Relaxed structures: Ge3Si4C3

One point defect at a time was put into Ge3Si4C3: Si vacancy (next to 2 C); Si vacancy (next to 3 Ge and 1 Si); Ge vacancy (next to 4 Si). The perfect cell has 30 atoms. Its lattice was held, and the atoms relaxed.

Ge3Si4C3 (Cm), relaxed in r2SCAN (VASP):
{"group": "Cm", "cell": {"a": 11.549, "b": 3.399, "c": 8.659, "beta": 120.11}, "sites": [["C", "2a", 0.0911, 0.5, 0.1423], ["C", "2a", 0.3023, 0.5, 0.7347], ["C", "2a", 0.3154, 0.5, 0.9273], ["Ge", "2a", 0.1245, 0.5, 0.9296], ["Ge", "2a", 0.1789, 0, 0.2864], ["Ge", "2a", 0.4959, 0.5, 0.5066], ["Si", "2a", 0.2222, 0, 0.5977], ["Si", "2a", 0.3887, 0, 0.3106], ["Si", "2a", 0.4029, 0, 0.0551], ["Si", "2a", 0.478, 0.5, 0.7598]]}

Ge3Si4C3 (Cm), relaxed in PBEsol (GPAW):
{"group": "Cm", "cell": {"a": 11.549, "b": 3.377, "c": 8.683, "beta": 120.13}, "sites": [["C", "2a", 0.0911, 0.5, 0.1428], ["C", "2a", 0.3012, 0.5, 0.7363], ["C", "2a", 0.3153, 0.5, 0.9252], ["Ge", "2a", 0.1294, 0.5, 0.9349], ["Ge", "2a", 0.1778, 0, 0.2879], ["Ge", "2a", 0.4961, 0.5, 0.5071], ["Si", "2a", 0.2241, 0, 0.5994], ["Si", "2a", 0.3867, 0, 0.3058], ["Si", "2a", 0.4027, 0, 0.0522], ["Si", "2a", 0.4756, 0.5, 0.7584]]}

A neutral Si vacancy (next to 3 Ge and 1 Si) in Ge3Si4C3 (Cm), 30-atom cell, relaxed in r2SCAN (VASP):
29
Lattice="5.7742 -5.099 -0.0554 5.7742 5.099 -0.0554 -4.2712 0 7.532" pbc="T T T"
Ge 4.124 0 0.373
Ge 4.006 -3.372 0.514
C 7.607 -1.709 0.473
C 1.77 0 0.494
C 7.607 1.709 0.473
Ge 4.006 3.372 0.514
Si 5.012 -1.665 1.776
Si -0.822 0 1.833
Si 5.012 1.665 1.776
C 6.945 -1.692 1.926
C 1.112 0 1.948
C 6.945 1.692 1.926
Si 1.527 -1.691 2.983
Si 7.217 0 2.985
Si 1.527 1.691 2.983
Ge 3.754 -1.279 3.716
Ge 3.754 1.279 3.716
Ge -2.105 0 3.791
Si 4.106 -3.222 5.095
Si 4.106 3.222 5.095
Ge 0.671 -1.713 5.311
Ge 0.671 1.713 5.311
Ge 6.173 0 5.387
C 1.215 0 6.292
C 1.02 -3.386 6.44
C 1.02 3.386 6.44
Si 2.842 -3.397 7.031
Si 3.033 0 6.983
Si 2.842 3.397 7.031

A neutral Si vacancy (next to 3 Ge and 1 Si) in Ge3Si4C3 (Cm), 30-atom cell, relaxed in PBEsol (GPAW):
29
Lattice="5.7739 -5.0658 -0.0613 5.7739 5.0658 -0.0613 -4.2784 0 7.5556" pbc="T T T"
Ge 4.059 0 0.306
Ge 3.98 -3.342 0.47
C 7.592 -1.699 0.471
C 1.745 0 0.522
C 7.592 1.699 0.471
Ge 3.98 3.342 0.47
Si 5.029 -1.629 1.796
Si 5.029 1.629 1.796
C 6.968 -1.681 1.901
Si -0.804 0 1.857
C 6.968 1.681 1.901
C 1.129 0 1.954
Si 1.535 -1.687 2.983
Si 7.199 0 2.969
Si 1.535 1.687 2.983
Ge 3.772 -1.261 3.776
Ge -2.119 0 3.81
Ge 3.772 1.261 3.776
Si 4.106 -3.214 5.147
Si 4.106 3.214 5.147
Ge 0.686 -1.698 5.314
Ge 0.686 1.698 5.314
Ge 6.148 0 5.356
C 1.223 0 6.304
C 1.005 -3.371 6.441
C 1.005 3.371 6.441
Si 3.031 0 6.975
Si 2.815 -3.383 7.067
Si 2.815 3.383 7.067

A neutral Ge vacancy (next to 4 Si) in Ge3Si4C3 (Cm), 30-atom cell, relaxed in r2SCAN (VASP):
29
Lattice="5.7742 -5.099 -0.0554 5.7742 5.099 -0.0554 -4.2712 0 7.532" pbc="T T T"
Ge 4.155 -3.399 0.247
C 7.612 -1.658 0.407
C 1.838 -0.042 0.463
Ge 3.984 0.07 0.495
Ge 3.984 3.33 0.495
C 7.195 1.7 0.62
Si 5.041 -1.72 1.758
Si -0.733 0.02 1.813
C 6.953 -1.676 1.865
C 1.179 -0.024 1.92
C 7.132 1.7 2.016
Si 4.162 1.7 2.334
Si 7.297 -0.019 2.941
Si 1.772 1.7 2.861
Si 1.523 -1.681 2.996
Ge 3.752 -1.462 3.722
Ge 3.752 4.862 3.722
Si 4.227 -3.399 5.016
Si 4.115 0.489 5.16
Ge 0.778 1.7 5.24
Si 4.115 2.91 5.16
Ge 0.672 -1.723 5.322
Ge 6.447 0.024 5.267
C 1.288 -3.399 6.304
C 1.013 0.007 6.404
C 1.013 3.393 6.404
Si 3 -3.399 6.979
Si 2.803 0.042 7.068
Si 2.803 3.358 7.068

A neutral Ge vacancy (next to 4 Si) in Ge3Si4C3 (Cm), 30-atom cell, relaxed in PBEsol (GPAW):
29
Lattice="5.7739 -5.0658 -0.0613 5.7739 5.0658 -0.0613 -4.2784 0 7.5556" pbc="T T T"
Ge 4.08 -3.377 0.146
C 7.614 -1.654 0.422
C 1.84 -0.034 0.483
Ge 3.985 0.072 0.494
Ge 3.985 3.305 0.494
C 7.177 1.689 0.614
Si 5.049 -1.763 1.753
Si -0.725 0.074 1.815
C 6.971 -1.682 1.857
C 1.197 -0.007 1.918
C 7.114 1.689 2.007
Si 4.234 1.689 2.392
Si 7.266 -0.027 2.931
Si 1.81 1.689 2.883
Si 1.492 -1.661 2.992
Ge 3.74 -1.451 3.72
Ge 3.74 4.828 3.72
Si 4.228 -3.377 5.044
Si 4.095 0.489 5.18
Si 4.095 2.889 5.18
Ge 0.672 -1.703 5.327
Ge 6.446 0.014 5.266
Ge 0.794 1.689 5.25
C 1.296 -3.377 6.294
C 0.997 0.003 6.424
C 0.997 3.374 6.424
Si 3 -3.377 7.011
Si 2.787 0.033 7.094
Si 2.787 3.344 7.094
